Relaxed structures: GeTiO3

In GeTiO3, every Ti atom was replaced by Sn or Hf. Each began in the structure of GeTiO3, and the atoms and the lattice relaxed within its symmetry.

GeSnO3 (Pm-3m), unstable to distortion according to a learned potential, relaxed in PBEsol (VASP):
{"group": "Pm-3m", "cell": {"a": 4.009}, "sites": [["Ge", "1a", 0, 0, 0], ["O", "3c", 0, 0.5, 0.5], ["Sn", "1b", 0.5, 0.5, 0.5]]}

GeSnO3 (Pm-3m), unstable to distortion according to a learned potential, relaxed in WC (GPAW):
{"group": "Pm-3m", "cell": {"a": 3.999}, "sites": [["Ge", "1a", 0, 0, 0], ["O", "3c", 0, 0.5, 0.5], ["Sn", "1b", 0.5, 0.5, 0.5]]}

GeHfO3 (Pm-3m), unstable to distortion according to a learned potential, relaxed in PBEsol (VASP):
{"group": "Pm-3m", "cell": {"a": 4.053}, "sites": [["Ge", "1a", 0, 0, 0], ["Hf", "1b", 0.5, 0.5, 0.5], ["O", "3c", 0, 0.5, 0.5]]}

GeHfO3 (Pm-3m), unstable to distortion according to a learned potential, relaxed in WC (GPAW):
{"group": "Pm-3m", "cell": {"a": 4.072}, "sites": [["Ge", "1a", 0, 0, 0], ["Hf", "1b", 0.5, 0.5, 0.5], ["O", "3c", 0, 0.5, 0.5]]}

GeSnO3 (Pm-3m), held on the lattice of GeTiO3, relaxed in PBEsol (VASP):
{"group": "Pm-3m", "cell": {"a": 3.84}, "sites": [["Ge", "1a", 0, 0, 0], ["O", "3c", 0, 0.5, 0.5], ["Sn", "1b", 0.5, 0.5, 0.5]]}

GeSnO3 (Pm-3m), held on the lattice of GeTiO3, relaxed in WC (GPAW):
{"group": "Pm-3m", "cell": {"a": 3.843}, "sites": [["Ge", "1a", 0, 0, 0], ["O", "3c", 0, 0.5, 0.5], ["Sn", "1b", 0.5, 0.5, 0.5]]}
